MnFe2Pt8 (C2/m)

The starting structure is a calculated one from the Alexandria database (agm005967674).

The geometry is from PBEsol (VASP, 500 eV cutoff) under symmetry constraints. Single-point runs followed with r2SCAN (VASP) and EV93 (VASP). Values from the machine-learned potential PET-OMat-S follow a separate relaxation.

Computing times, on virtual CPUs of a shared Intel Xeon server
Method | k-points | One run
PBEsol (VASP) | 8×5×8 | not given
EV93 (VASP) | 8×5×8 | not given
r2SCAN (VASP) | 8×5×8 | not given
PET-OMat-S | n/a | under 1 s on 1 CPU
PBEsol+DMFT (w2dynamics) | 10×6×10 | 17 min on 16 CPUs
One run is the wall time to compute the 11-atom cell from scratch, at fixed geometry with those k-points, plus any analysis of its bands, orbitals and charges, which differs between methods. DMFT's k-points and times are for primitive cells, which can have fewer atoms, and one run covers its bands and all the iterations of its loop.

The formation energy's elemental references include antiferromagnetic fcc Mn. EV93 is Engel and Vosko's GGA, whose exchange was fitted to atoms' potentials and not to energies. The density of states is a broadened average over interpolated bands, and can be 20% or more from the value at the Fermi level itself. The spins were started parallel, and another order may lie lower.

Property | Method and value
Formation energy (eV/atom) | PBEsol gives −0.192, PET-OMat-S gives −0.233
Spin moment per atom (μB) | PBEsol gives 1.05, r2SCAN gives 1.18, EV93 gives 1.12
Volume per atom (Å³) | PBEsol gives 14.33, PET-OMat-S gives 14.94
Bulk modulus (GPa) | PET-OMat-S gives 195
Density of states within 0.4 eV of E_F (states/eV per atom) | PBEsol gives 0.98, r2SCAN gives 0.73, EV93 gives 0.86

It has no band gap in PBEsol, and the states at the Fermi level are mainly Pt d and Fe d. Dynamical mean-field theory (PBEsol+DMFT in w2dynamics; U = 6.6 eV and J = 0.82 eV on Fe d; U = 6 eV and J = 0.76 eV on Mn d) describes the paramagnet at 600 K. Such results depend on U and J. The paramagnet is a bad metal, in which d electrons of Mn and Fe scatter too strongly to form quasiparticles, so it has no mass enhancement. It has unscreened d moments of up to 3.8 μB.

At 0 K, PET-OMat-S finds no imaginary vibration in a supercell of 44 atoms.

The crystal is monoclinic, C2/m (No. 12), with a = 13.848 Å, b = 3.867 Å, c = 6.117 Å, β = 105.8°. Its sites are Mn 2a (0, 0, 0); Fe 4i (0.2743, 0, 0.359); Pt 4i (0.0981, 0, 0.454), 4i (0.8185, 0, 0.085), 4i (0.6404, 0, 0.193), 4i (0.4536, 0, 0.272).